Crystal record: KCoHfF7 (Cmcm)

The starting structure is that of RbMnZrF7 (Cmcm), with Mn replaced by Co, Zr replaced by Hf, and Rb replaced by K.

VASP relaxed the atoms and the lattice in PBE+U, with PBE PAW potentials (F, K_sv, Co, Hf_pv), a 520 eV cutoff, Gaussian smearing of 0.05 eV, U = 3.32 eV on Co d and 4×4×3 k-points along the computed cell's own vectors. r2SCAN was run once at that geometry, with no U, from the same starting spins. The spins are collinear and spin–orbit coupling is left out, so no moment has an orbital part. An atom's moment is the part within a sphere round it, so the atoms' moments needn't add up to the cell's. In a test, such moments on V to Ni lay typically 0.2 to 0.4 μB from measured ordered moments. In a test, a search of spin orders like the one below ended with antiparallel spins for three in four known antiferromagnets, and with parallel ones for seven in eight ferromagnets.

Computing times, on virtual CPUs of a shared Intel Xeon server
Method | k-points | Work | Runs | Total CPU time
PBE+U (VASP) | 4×4×3 | 1 cell of 20 atoms, relaxed | 4 | 97 min
r2SCAN (VASP) | 4×4×3 | 1 cell of 20 atoms, fixed geometry | 1 | 93 min
A total includes any relaxation, mostly from another method's geometry, and further runs for band edges, spin states, other properties or references, whose cells and meshes can differ.

The PBE+U formation energy is against the pure elements, each relaxed by the same method but with no U on Co. It includes the fitted corrections of Wang et al. (2021) that the Materials Project uses: −0.462 eV for each F and −1.638 eV for each Co. In a test on known compounds, such values lay typically 0.05 eV per atom from measured enthalpies, and over 0.18 in one case of ten. It doesn't show whether the crystal is stable against other compounds.

The crystal is orthorhombic, Cmcm (No. 63), with a = 6.569 Å, b = 10.745 Å, c = 8.203 Å. These and the sites are of the conventional cell, and the computed one has 20 atoms.

Element | Site | Position | Spin moment in PBE+U (μB) | Spin moment in r2SCAN (μB)
F | 8g | 0.3068, 0.1408, 1/4 | 0.02 | 0.03
F | 8g | 0.1859, 0.3498, 1/4 | 0.03 | 0.03
F | 8f | 0, 0.1989, 0.0054 | 0.02 | 0.02
F | 4c | 0, 0.0006, 1/4 | 0.03 | 0.03
K | 4b | 0, 1/2, 0 | 0.00 | 0.00
Co | 4c | 0, 0.1936, 3/4 | 2.80 | 2.77
Hf | 4c | 0, 0.1903, 1/4 | 0.02 | 0.02

Net spin moment of the 20-atom cell: PBE+U gives 6.00 μB, r2SCAN gives 6.01 μB
Formation energy: PBE+U gives −3.445 eV/atom
Volume: PBE+U gives 14.47 Å³ per atom

In PBE+U the state given has parallel spins, and a gap at the computed k-points. Its spins started with sizes of 4 μB on Co. The crystal was first relaxed from a start with parallel spins, and one other pattern of signs was then tried at that geometry. The first state is the one given. The other had antiparallel spins that cancel, and lay within 1 meV per atom of Co of it, above or below. So small a difference leaves the true order open. The relaxation kept the symmetry of the atoms and their starting spins. Any distortions of under 0.02 Å were then averaged out.